Crystal record: Na3In3SeS5 (P31m)

Na3In3SeS5 was built from NaInSe2 (P-3m1) by replacing 83.3% of the Se by S in an ordered pattern.

Method
The geometry is from r2SCAN (our DFT code, 500 eV cutoff) under symmetry constraints. Single-point runs followed with the hybrid HSE06 (VASP). Values from PBEsol (our DFT code) follow a separate relaxation.

Computing times, on virtual CPUs of a shared Intel Xeon server
Method | k-points | One run
r2SCAN (our DFT code) | 5×5×4 | 2.6 min on 1 CPU
PBEsol (our DFT code) | 5×5×4 | 1.7 min on 1 CPU
HSE06 (VASP) | 3×3×2 | not given
DD-r2SCANH (our DFT code) | 3×3×2 | 6.3 min on 1 CPU
One run is the wall time to compute the 12-atom cell from scratch, at fixed geometry with those k-points, plus any analysis of its bands, orbitals and charges, which differs between methods. One run of DD-r2SCANH (our DFT code) leaves out the run for its permittivity.

The formation energy's elemental references include the S8 molecule.

Structure
The crystal is trigonal (P31m). Its primitive cell in fractional coordinates:
a, b, c = 6.633, 6.633, 6.821 Å; α, β, γ = 90°, 90°, 60°
Na 0 0.9897 0.9976
Na 0.3436 0.3333 0.9976
Na 0.6564 0.677 0.9976
S 0 0.6658 0.7188
S 0.3325 0.0009 0.7188
S 0.6675 0.3333 0.7188
S 0.3333 0.6667 0.2852
S 0.6667 0 0.2852
Se 0 0.3333 0.273
In 0 0.9942 0.5025
In 0.3391 0.3333 0.5025
In 0.6609 0.6724 0.5025

Properties
Property | r2SCAN | HSE06 | PBEsol
Band gap (eV) | 2.36 | 2.74 | 1.72
Formation energy (eV/atom) | −1.085 | n/a | −0.885
Volume per atom (Å³) | 21.66 | n/a | 21.39
Mean static permittivity | 13.5 | n/a | 14.5
Bulk modulus (GPa) | n/a | n/a | 48
Harmonic-mean electron mass (m_e) | n/a | n/a | 0.171

In r2SCAN the gap is indirect; the valence edge is mainly S p and Se p.

Stability
At 0 K, r2SCAN finds no imaginary vibration at the zone centre. Its r2SCAN energy of mixing from NaInSe2 and NaInS2 in the P-3m1 structure is +4 meV/atom.